Computed properties of Sb2ScAlO6 (C2/m)

This crystal was derived from Bi2FeAlO6 (C2/m; itself made from BiFeO3 by substitution) by replacing Bi by Sb, then replacing Fe by Sc.

Method
PBEsol: plane-wave DFT (VASP), gave the structure
PET-OMat-S: machine-learned potential, relaxed for itself
r2SCAN: meta-GGA DFT (VASP), at the PBEsol geometry

Computing times, on virtual CPUs of a shared server
Method | k-points | One run
PBEsol (VASP) | 8×8×4 | 2.7 min on 1 CPU
r2SCAN (VASP) | 8×8×4 | 4 min on 2 CPUs
PET-OMat-S | n/a | under 1 s on 1 CPU
One run is the wall time to compute the 10-atom cell from scratch, at fixed geometry with those k-points, plus any analysis of its bands, orbitals and charges, which differs between methods.

A machine-learned potential finds that this structure, once disturbed, distorts and gains at least 182 meV per atom.

Properties
Property | Method and value
Band gap (eV) | PBEsol gives 1.52, r2SCAN gives 2.01
Formation energy (eV/atom) | PBEsol gives −2.122
Volume per atom (Å³) | PBEsol gives 12.42, PET-OMat-S gives 12.87
Bulk modulus (GPa) | PET-OMat-S gives 117
Harmonic-mean electron mass (m_e) | PBEsol gives 0.227

In PBEsol the gap is indirect; the valence edge is mainly O p; the conduction edge is mainly Sb p.

Stability
At 0 K, PET-OMat-S finds it unstable, with imaginary vibration at the zone centre (down to 306i cm⁻¹).

Structure
The crystal is monoclinic (C2/m). Its primitive cell in JSON:
{"lattice_angstrom": [[3.0172, -2.7116, 0.0523], [3.0172, 2.7116, 0.0523], [0.0643, 0.0, 7.5927]], "species": ["O", "O", "O", "O", "O", "O", "Al", "Sc", "Sb", "Sb"], "fractional": [[0.0, 0.5, 0.5], [0.4679, 0.4679, 0.7332], [0.5, 0.0, 0.5], [0.0, 0.5, 0.0], [0.5321, 0.5321, 0.2668], [0.5, 0.0, 0.0], [0.5, 0.5, 0.5], [0.5, 0.5, 0.0], [0.1318, 0.1318, 0.7409], [0.8682, 0.8682, 0.2591]]}